Relaxed structures: ThRu2Ge2

In ThRu2Ge2, one Ge atom in 10 was replaced by Si or As. All runs used one cell of 25 atoms, in which the atoms and the lattice relaxed.

Si substituting for Ge in ThRu2Ge2 (I4/mmm), 1 in 10, relaxed in r2SCAN:
{"group": "I4", "cell": {"a": 9.567, "c": 9.905}, "sites": [["Ge", "2a", 0, 0, 0.8251], ["Ge", "8c", 0.0996, 0.7007, 0.0689], ["Ge", "8c", 0.0997, 0.7005, 0.3323], ["Ru", "4b", 0, 0.5, 0.4506], ["Ru", "8c", 0.0989, 0.1978, 0.4534], ["Ru", "8c", 0.0998, 0.1993, 0.9489], ["Si", "2a", 0, 0, 0.5613], ["Th", "2a", 0, 0, 0.2006], ["Th", "8c", 0.0996, 0.7016, 0.6994]]}

Si substituting for Ge in ThRu2Ge2 (I4/mmm), 1 in 10, relaxed in PBEsol:
{"group": "I4", "cell": {"a": 9.483, "c": 9.868}, "sites": [["Ge", "2a", 0, 0, 0.823], ["Ge", "8c", 0.0996, 0.7008, 0.0704], ["Ge", "8c", 0.0997, 0.7006, 0.3309], ["Ru", "4b", 0, 0.5, 0.4507], ["Ru", "8c", 0.099, 0.1981, 0.4534], ["Ru", "8c", 0.0997, 0.1991, 0.9488], ["Si", "2a", 0, 0, 0.5628], ["Th", "2a", 0, 0, 0.2008], ["Th", "8c", 0.0997, 0.7014, 0.6995]]}
